Computed properties of Pb3Te2Br2 (C2/m)

Pb3Te2Br2 was derived from Pb3S2Br2 (C2/m) by replacing S by Te.

Method
PBEsol: plane-wave DFT (VASP), gave the structure
HSE06: hybrid DFT (VASP), at the PBEsol geometry
MACE-MPA-0: machine-learned potential, relaxed for itself
r2SCAN: meta-GGA DFT (VASP), relaxed for itself

Computing times, on virtual CPUs of a shared AMD EPYC server
Method | k-points | One run
PBEsol (VASP) | 6×6×3 | 3.5 min on 2 CPUs
r2SCAN (VASP) | 6×6×3 | 2.9 min on 8 CPUs
MS1 (VASP) | 6×6×3 | 4 min on 4 CPUs
DD-PBE0 (VASP) | 3×3×2 | 2 min on 16 CPUs
HSE06 (VASP) | 4×4×2 | 12 min on 16 CPUs
MACE-MPA-0 | n/a | under 1 s on 1 CPU
One run is the wall time to compute the 7-atom cell from scratch, at fixed geometry with those k-points, plus any analysis of its bands, orbitals and charges, which differs between methods. One run of DD-PBE0 (VASP) leaves out the run for its permittivity. Semilocal runs correct the energies, forces and stresses of HSE06 (VASP) for a coarse k-mesh, and a single run's time leaves them out.

Spin-orbit coupling is left out of the properties listed below, though the crystal holds Pb and Te. The formation energy's elemental references include the Br2 molecule. The HSE06 k-mesh is coarse, which can put its gap about 0.05 eV off.

Structure
The crystal is monoclinic (C2/m). Its primitive cell in extended XYZ format, in Å:
7
Lattice="7.468 -2.2559 -0.1381 7.468 2.2559 -0.1381 -1.7322 0 7.6031" pbc="T T T"
Te 5.463 0 0.945
Te 7.741 0 6.382
Br 1.422 0 2.657
Br 11.782 0 4.67
Pb 0 0 0
Pb 2.359 0 5.773
Pb 10.845 0 1.554

Stability
At 0 K, PBEsol finds no imaginary vibration at the zone centre.

Properties
Band gap (eV): PBEsol gives 1.02, HSE06 gives 1.56, r2SCAN gives 1.44
Formation energy (eV/atom): PBEsol gives −0.622, MACE-MPA-0 gives −0.701, r2SCAN gives −0.778
Volume per atom (Å³): PBEsol gives 36.44, MACE-MPA-0 gives 39.87, r2SCAN gives 38.28
Bulk modulus (GPa): PBEsol gives 14, MACE-MPA-0 gives 15, r2SCAN gives 15
Harmonic-mean electron mass (m_e): PBEsol gives 0.220, r2SCAN gives 0.244
Harmonic-mean hole mass (m_e): r2SCAN gives 0.37

In PBEsol the gap is direct; the valence edge is mainly Te p and Pb s; the conduction edge is mainly Pb p.